Computed properties of K4HgSb2 (R-3m)

K4HgSb2 was built from Na4HgSb2 (R-3m) by replacing Na by K.

How was it computed?
The geometry is from r2SCAN (VASP, 520 eV cutoff) under symmetry constraints. Single-point runs followed with the hybrid HSE06 (VASP).

Computing times, on virtual CPUs of a shared Intel Xeon server
Method | k-points | One run
r2SCAN (VASP) | 5×5×5 | 3.5 min on 2 CPUs
r2SCAN+rVV10 (VASP) | 5×5×5 | 11 min on 1 CPU
HSE06 (VASP) | 3×3×3 | 2.6 min on 8 CPUs
DD-r2SCANH (VASP) | 3×3×3 | 3.4 min on 6 CPUs
One run is the wall time to compute the 7-atom cell from scratch, at fixed geometry with those k-points, plus any analysis of its bands, orbitals and charges, which differs between methods. One run of DD-r2SCANH (VASP) leaves out the run for its permittivity.

Spin-orbit coupling is left out of the properties listed below, though the crystal holds Hg and Sb. For the thermal conductivity, force constants were fitted to randomly displaced supercells, with k-meshes of their own, for the phonons' Boltzmann equation with three-phonon, four-phonon and isotope scattering. The crystal is perfect, ordered and at its 0 K volume, and conduction and scattering by electrons are left out. With r2SCAN or PBEsol, half of about 90 measured crystals came within a fifth and nine in ten within a factor of 2, not counting the softest and most anharmonic, for which no value is given. Heat that tunnels between modes is added, by Wigner's formula. Where no program gave Born charges under r2SCAN, PBEsol's were used, which in eleven tests changed a value by up to 4%. A learned potential lacks long-range dipole forces, and is typically 10 to 25% from DFT.

Where are the atoms?
data_K4HgSb2
_symmetry_space_group_name_H-M 'R-3m'
_symmetry_Int_Tables_number 166
_cell_length_a 6.017
_cell_length_b 6.017
_cell_length_c 29.838
_cell_angle_alpha 90
_cell_angle_beta 90
_cell_angle_gamma 120
loop_
_atom_site_label
_atom_site_fract_x
_atom_site_fract_y
_atom_site_fract_z
K1 0 0 0.2076
K2 0 0 0.3856
Sb1 0 0 0.0893
Hg1 0 0 0

What does the calculation predict?
Band gap (eV): r2SCAN gives 1.23, HSE06 gives 1.45
Formation energy (eV/atom): r2SCAN gives −0.571
Volume per atom (Å³): r2SCAN gives 44.55
Mean lattice thermal conductivity at 300 K (W/(m K)): r2SCAN gives 0.847

In r2SCAN the valence edge is mainly Sb p. AK13 in the program VASP disagrees on the band gap, giving 2.74 eV. The machine-learned potential PET-OMAD-S+D3(BJ) disagrees on the volume per atom, giving 39.98 Å³.

What is known of its stability?
At 0 K, r2SCAN finds no imaginary vibration at the zone centre.